Trigonal In3Ga2AlN6 from first principles

The starting structure is that of InGaN2 (P3m1), with 1/3 of the Ga replaced by Al in one ordered arrangement.

How was it computed?
Structure relaxed by r2SCAN in our DFT code. Relaxed separately: PBEsol (our DFT code) and the machine-learned potential PET-OMAD-S.

Computing times, on virtual CPUs of a shared AMD EPYC server
Method | k-points | One run
r2SCAN (our DFT code) | 5×5×5 | 62 s on 1 CPU
r2SCAN (VASP) | 5×5×5 | not given
PBEsol (our DFT code) | 5×5×5 | 41 s on 1 CPU
r2SCAN+rVV10 (our DFT code) | 5×5×5 | 32 s on 1 CPU
HSE06 (VASP) | 2×2×2 | not given
PET-OMAD-S | n/a | under 1 s on 1 CPU
One run is the wall time to compute the 12-atom cell from scratch, at fixed geometry with those k-points, plus any analysis of its bands, orbitals and charges, which differs between methods. Semilocal runs correct the energies, forces and stresses of HSE06 (VASP) for a coarse k-mesh, and a single run's time leaves them out.

The hardness isn't simulated, but is estimated as 0.151 times the shear modulus, by Teter's empirical rule. In tests on known covalent crystals, that was typically within 20% of the measured hardness, and at times 50% off. It leaves out the hardening of real samples by alloying, dopants and other defects.

Where are the atoms?
The crystal is trigonal (R3). Its primitive cell in POSCAR format:
In3Ga2AlN6
1.0
2.8944 -1.6711 -5.4863
-2.8944 -1.6711 -5.4863
0 3.3422 -5.4863
N Al Ga In
6 1 2 3
Direct
0.952 0.952 0.952
0.7912 0.1412 0.4675
0.284 0.284 0.284
0.1412 0.4675 0.7912
0.6151 0.6151 0.6151
0.4675 0.7912 0.1412
0.5016 0.5016 0.5016
0.8352 0.8352 0.8352
0.1676 0.1676 0.1676
0.6665 0.9998 0.3367
0.9998 0.3367 0.6665
0.3367 0.6665 0.9998

What does the calculation predict?
Method | Formation energy (eV/atom) | Bulk modulus (GPa) | Vickers hardness estimate (GPa) | Shear modulus (GPa)
r2SCAN | −0.442 | n/a | n/a | n/a
PBEsol | −0.352 | 157 | 10.9 | 72
PET-OMAD-S | −0.377 | 154 | 10.3 | 69

The tight-binding model GFN1-xTB disagrees on the shear modulus, giving 36 GPa. BEEF-vdW in the program VASP disagrees on the formation energy, giving −0.224 eV/atom.

What is known of its stability?
At 0 K, PBEsol finds no imaginary vibration at the zone centre.